Computed properties of Zr2Ge (P4/nmm)

This crystal was built from Ti2Ge (P4/nmm) by replacing Ti by Zr.

How was it computed?
Structure relaxed by r2SCAN in our DFT code. Relaxed separately: the hybrid HSE06 (our DFT code).

Computing times, on virtual CPUs of a shared AMD EPYC server
Method | k-points | One run
r2SCAN (our DFT code) | 11×11×6 | 50 s on 1 CPU
r2SCAN-L (VASP) | 11×11×6 | not given
r2SCAN+rVV10 (our DFT code) | 11×11×6 | 28 s on 1 CPU
HSE06 (our DFT code) | 9×9×5 | 42 s on 6 CPUs
HSE12s (our DFT code) | 9×9×5 | 44 s on 6 CPUs
One run is the wall time to compute the 6-atom cell from scratch, at fixed geometry with those k-points, plus any analysis of its bands, orbitals and charges, which differs between methods.

The plasma energy is the unscreened one, from the bands' slopes on the Fermi surface, which was sampled on a fine grid of its own, and not on the k-mesh. It is not the plasmon's energy, which is shifted by transitions between bands. Among metals that have been measured, Drude fits to optical data mostly come within 10% of such values for simple and noble metals. They are up to about 40% lower for transition metals and their compounds, and lower still for strongly correlated ones. The mean over directions is a root mean square. The resistivity is only the part that phonons cause in a perfect, ordered crystal, by the Boltzmann equation with harmonic phonons and no thermal expansion. In tests, half of 74 compounds measured 1.1 to 2 times r2SCAN's value, or 1.2 to 2.1 times PBEsol's, in part from their defects. A quarter measured more, carbides often several times as much, and a few about a third less than was computed. The mean over directions is the inverse of the mean conductivity, and is near a polycrystal's value. HSE06 tends to make a metal's bands too wide and its moments too large, so a GGA is often nearer to measurement.

Where are the atoms?
{"space_group": "P4/nmm (No. 129, origin choice 1)", "abc_angstrom": [3.955, 3.955, 7.737], "angles": [90, 90, 90], "sites": [["Zr", "2a", 0, 0, 0], ["Zr", "2c", 0.5, 0, 0.362], ["Ge", "2c", 0, 0.5, 0.2749]]}

What is known of its stability?
At 0 K, r2SCAN finds no imaginary vibration in a supercell of 192 atoms.

What does the calculation predict?
Method | Formation energy (eV/atom) | Volume per atom (Å³) | Resistivity from phonons at 300 K (mean over directions), in μΩ cm | Drude plasma energy (mean over directions), in eV
r2SCAN | −0.737 | 20.16 | 40.8 | 3.79
HSE06 | −0.743 | 20.03 | n/a | n/a

It has no band gap in r2SCAN, and the states at the Fermi level are mainly Zr d. It has none in HSE06 or HSE12s either.